Relaxed structures: CoAl7

In CoAl7, one Al atom in 28 (site 2 of 5) was replaced by Cu or Ga. All runs used one cell of 32 atoms, in which the atoms and the lattice relaxed.

CoAl7 (P2/m), relaxed in r2SCAN (VASP):
{"group": "P2/m", "cell": {"a": 4.678, "b": 2.812, "c": 9.049, "beta": 99.68}, "sites": [["Al", "1b", 0, 0.5, 0], ["Al", "1c", 0, 0, 0.5], ["Al", "1h", 0.5, 0.5, 0.5], ["Al", "2m", 0.2445, 0, 0.2443], ["Al", "2n", 0.2744, 0.5, 0.7729], ["Co", "1d", 0.5, 0, 0]]}

CoAl7 (P2/m), relaxed in PBEsol (VASP):
{"group": "P2/m", "cell": {"a": 4.683, "b": 2.826, "c": 9.101, "beta": 99.61}, "sites": [["Al", "1b", 0, 0.5, 0], ["Al", "1c", 0, 0, 0.5], ["Al", "1h", 0.5, 0.5, 0.5], ["Al", "2m", 0.2428, 0, 0.2439], ["Al", "2n", 0.2773, 0.5, 0.7751], ["Co", "1d", 0.5, 0, 0]]}

Cu substituting for Al (site 2 of 5) in CoAl7 (P2/m), 1 in 28, relaxed in r2SCAN (VASP):
{"group": "C2/m", "cell": {"a": 9.344, "b": 11.253, "c": 9.389, "beta": 109.76}, "sites": [["Al", "2d", 0, 0.5, 0.5], ["Al", "4h", 0, 0.2485, 0.5], ["Al", "4i", 0.2446, 0, 0.7492], ["Al", "4i", 0.2498, 0.5, 0.7577], ["Al", "8j", 0.0006, 0.1246, 0.2296], ["Al", "8j", 0.0024, 0.3753, 0.228], ["Al", "8j", 0.2457, 0.1234, 0.4988], ["Al", "8j", 0.2483, 0.375, 0.0022], ["Al", "8j", 0.2496, 0.248, 0.2446], ["Co", "2a", 0, 0, 0], ["Co", "2b", 0, 0.5, 0], ["Co", "4g", 0, 0.2492, 0], ["Cu", "2c", 0, 0, 0.5]]}

Cu substituting for Al (site 2 of 5) in CoAl7 (P2/m), 1 in 28, relaxed in PBEsol (VASP):
{"group": "C2/m", "cell": {"a": 9.346, "b": 11.308, "c": 9.443, "beta": 109.73}, "sites": [["Al", "2d", 0, 0.5, 0.5], ["Al", "4h", 0, 0.2482, 0.5], ["Al", "4i", 0.2429, 0, 0.7484], ["Al", "4i", 0.2493, 0.5, 0.7585], ["Al", "8j", 0.001, 0.1246, 0.2276], ["Al", "8j", 0.0032, 0.3753, 0.2262], ["Al", "8j", 0.245, 0.1232, 0.4984], ["Al", "8j", 0.2478, 0.3751, 0.0024], ["Al", "8j", 0.2497, 0.2523, 0.7558], ["Co", "2a", 0, 0, 0], ["Co", "2b", 0, 0.5, 0], ["Co", "4g", 0, 0.2493, 0], ["Cu", "2c", 0, 0, 0.5]]}

Ga substituting for Al (site 2 of 5) in CoAl7 (P2/m), 1 in 28, relaxed in r2SCAN (VASP):
{"group": "C2/m", "cell": {"a": 9.349, "b": 11.252, "c": 9.474, "beta": 109.51}, "sites": [["Al", "2d", 0, 0.5, 0.5], ["Al", "4h", 0, 0.2509, 0.5], ["Al", "4i", 0.2493, 0, 0.7563], ["Al", "4i", 0.2497, 0.5, 0.7555], ["Al", "8j", 0.0012, 0.1262, 0.2248], ["Al", "8j", 0.0016, 0.3754, 0.2275], ["Al", "8j", 0.2492, 0.2495, 0.7553], ["Al", "8j", 0.2492, 0.1251, 0.4997], ["Al", "8j", 0.2493, 0.3749, 0.9995], ["Co", "2a", 0, 0, 0], ["Co", "2b", 0, 0.5, 0], ["Co", "4g", 0, 0.2509, 0], ["Ga", "2c", 0, 0, 0.5]]}

Ga substituting for Al (site 2 of 5) in CoAl7 (P2/m), 1 in 28, relaxed in PBEsol (VASP):
{"group": "C2/m", "cell": {"a": 9.354, "b": 11.308, "c": 9.529, "beta": 109.45}, "sites": [["Al", "2d", 0, 0.5, 0.5], ["Al", "4h", 0, 0.2508, 0.5], ["Al", "4i", 0.2483, 0, 0.7565], ["Al", "4i", 0.2492, 0.5, 0.756], ["Al", "8j", 0.0016, 0.1261, 0.223], ["Al", "8j", 0.002, 0.3754, 0.2254], ["Al", "8j", 0.2485, 0.2495, 0.7558], ["Al", "8j", 0.249, 0.125, 0.4995], ["Al", "8j", 0.2494, 0.3749, 0.9996], ["Co", "2a", 0, 0, 0], ["Co", "2b", 0, 0.5, 0], ["Co", "4g", 0, 0.251, 0], ["Ga", "2c", 0, 0, 0.5]]}
